Computed properties of La2Y3ScO9 (P3m1)

The starting structure is that of Y2O3 (P-3m1), with 1/3 of the Y replaced by La and 1/6 of the Y replaced by Sc in one ordered arrangement.

How was it computed?
The geometry is from HSE06 (VASP, 520 eV cutoff) under symmetry constraints. Values from r2SCAN (VASP) follow a separate relaxation.

Computing times, on virtual CPUs of a shared AMD EPYC server
Method | k-points | One run
HSE06 (VASP) | 4×4×1 | 11 min on 16 CPUs
r2SCAN (VASP) | 7×7×2 | 3 min on 8 CPUs
MS1 (VASP) | 7×7×2 | 13 min on 2 CPUs
M06-HF (VASP) | 4×4×1 | 19 min on 12 CPUs
One run is the wall time to compute the 15-atom cell from scratch, at fixed geometry with those k-points, plus any analysis of its bands, orbitals and charges, which differs between methods. Semilocal runs correct the energies, forces and stresses of HSE06 (VASP) for a coarse k-mesh, and a single run's time leaves them out.

A machine-learned potential finds that this structure, once disturbed, distorts and gains at least 23 meV per atom. The HSE06 k-mesh is coarse, which can put its gap about 0.05 eV off.

Where are the atoms?
The crystal is trigonal (P3m1). Its primitive cell in POSCAR format:
La2Y3ScO9
1.0
3.7065 0 0
-1.8533 3.2099 0
0 0 17.6445
O Sc Y La
9 1 3 2
Direct
0.6667 0.3333 0.1129
0.3333 0.6667 0.2061
0 0 0.0113
0.6667 0.3333 0.4551
0.3333 0.6667 0.5535
0 0 0.3205
0.6667 0.3333 0.7813
0.3333 0.6667 0.881
0 0 0.6668
0.3333 0.6667 0.0897
0.6667 0.3333 0.2413
0.6667 0.3333 0.589
0.3333 0.6667 0.7512
0.3333 0.6667 0.4143
0.6667 0.3333 0.9263

What does the calculation predict?
Property | Method and value
Band gap (eV) | HSE06 gives 4.83, r2SCAN gives 3.61
Formation energy (eV/atom) | HSE06 gives −3.602, r2SCAN gives −3.756
Volume per atom (Å³) | HSE06 gives 14.00, r2SCAN gives 14.08
Harmonic-mean electron mass (m_e) | r2SCAN gives 1.698

In HSE06 the gap is indirect; the valence edge is mainly O p. M06-HF typically makes a semiconductor's gap 4.5 eV too wide. The hybrid M06-HF in the program VASP disagrees on the band gap, giving 11.76 eV.

What is known of its stability?
At 0 K, the machine-learned potential SevenNet-0+D3(BJ) finds it unstable against strain.